Ca2WO4 (I4/mmm)

This crystal was derived from Sr2MoO4 (I4/mmm) by replacing Sr by Ca, then replacing Mo by W.

The geometry is from r2SCAN (VASP, 520 eV cutoff) under symmetry constraints. Single-point runs followed with the hybrid HSE06 (VASP). Values from the machine-learned potential PET-OMat-S follow a separate relaxation.

Computing times, on virtual CPUs of a shared AMD EPYC server
Method | k-points | One run
r2SCAN (VASP) | 11×11×11 | not given
r2SCAN (GPAW) | 11×11×11 | 14 min on 8 CPUs
r2SCAN+rVV10 (VASP) | 11×11×11 | not given
OFR2 (VASP) | 11×11×11 | not given
HSE06 (VASP) | 10×10×10 | not given
PET-OMat-S | n/a | under 1 s on 1 CPU
One run is the wall time to compute the 7-atom cell from scratch, at fixed geometry with those k-points, plus any analysis of its bands, orbitals and charges, which differs between methods. HSE06 (VASP) takes its exact exchange from every second k-point along each axis.

A machine-learned potential finds that this structure, once disturbed, distorts and gains at least 109 meV per atom. HSE06 tends to make a metal's bands too wide and its moments too large, so a GGA is often nearer to measurement. The density of states is a broadened average over interpolated bands, and can be 20% or more from the value at the Fermi level itself.

Tetragonal, I4/mmm (No. 139), with a = 3.871 Å, c = 12.265 Å
O 4c (0, 1/2, 0), 4e (0, 0, 0.1698)
Ca 4e (0, 0, 0.3497)
W 2a (0, 0, 0)

Property | Method and value
Formation energy (eV/atom) | r2SCAN gives −2.665
Volume per atom (Å³) | r2SCAN gives 13.13, PET-OMat-S gives 14.12
Density of states at E_F (states/eV per atom) | r2SCAN gives 0.32, HSE06 gives 0.19

It has no band gap in r2SCAN, and the states at the Fermi level are mainly W d. It has none in HSE06 either.

At 0 K, PET-OMat-S finds it unstable, with imaginary vibration at the zone centre (down to 78i cm⁻¹).